Relaxed structures: Hf2TiN3

Films of Hf2TiN3 with (001) faces were cut to different thicknesses. Each has the bulk's composition, and bare surfaces. The in-plane lattice was held at the bulk's, and all atoms relaxed.

Hf2TiN3 (I4/mmm), relaxed in PBE (GPAW):
{"group": "I4/mmm", "cell": {"a": 3.16, "c": 13.465}, "sites": [["Hf", "4e", 0, 0, 0.1597], ["N", "2a", 0, 0, 0], ["N", "4e", 0, 0, 0.3329], ["Ti", "2b", 0, 0, 0.5]]}

The (001) surface of Hf2TiN3 (I4/mmm), 6.7 Å film, relaxed in PBE (GPAW):
6
Lattice="3.1598 0 0 0 3.1598 0 0 0 17.4988" pbc="T T F"
N 0 0 6.438
Hf 1.58 1.58 6.662
Ti 0 0 8.749
N 1.58 1.58 8.749
Hf 1.58 1.58 10.837
N 0 0 11.061

The (001) surface of Hf2TiN3 (I4/mmm), 13.5 Å film, relaxed in PBE (GPAW):
12
Lattice="3.1598 0 0 0 3.1598 0 0 0 24.225" pbc="T T F"
N 0 0 6.452
Hf 1.58 1.58 6.652
N 1.58 1.58 8.727
Ti 0 0 8.773
Hf 1.58 1.58 10.899
N 0 0 11.01
N 1.58 1.58 13.215
Hf 0 0 13.326
N 0 0 15.498
Ti 1.58 1.58 15.452
Hf 0 0 17.573
N 1.58 1.58 17.773

The (001) surface of Hf2TiN3 (I4/mmm), 20.2 Å film, relaxed in PBE (GPAW):
18
Lattice="3.1598 0 0 0 3.1598 0 0 0 30.9513" pbc="T T F"
N 0 0 6.449
Hf 1.58 1.58 6.646
N 1.58 1.58 8.719
Ti 0 0 8.771
Hf 1.58 1.58 10.892
N 0 0 11.001
N 1.58 1.58 13.22
Hf 0 0 13.321
N 0 0 15.476
Ti 1.58 1.58 15.476
Hf 0 0 17.63
N 1.58 1.58 17.732
N 0 0 19.951
Hf 1.58 1.58 20.059
Ti 0 0 22.181
N 1.58 1.58 22.232
Hf 1.58 1.58 24.305
N 0 0 24.502
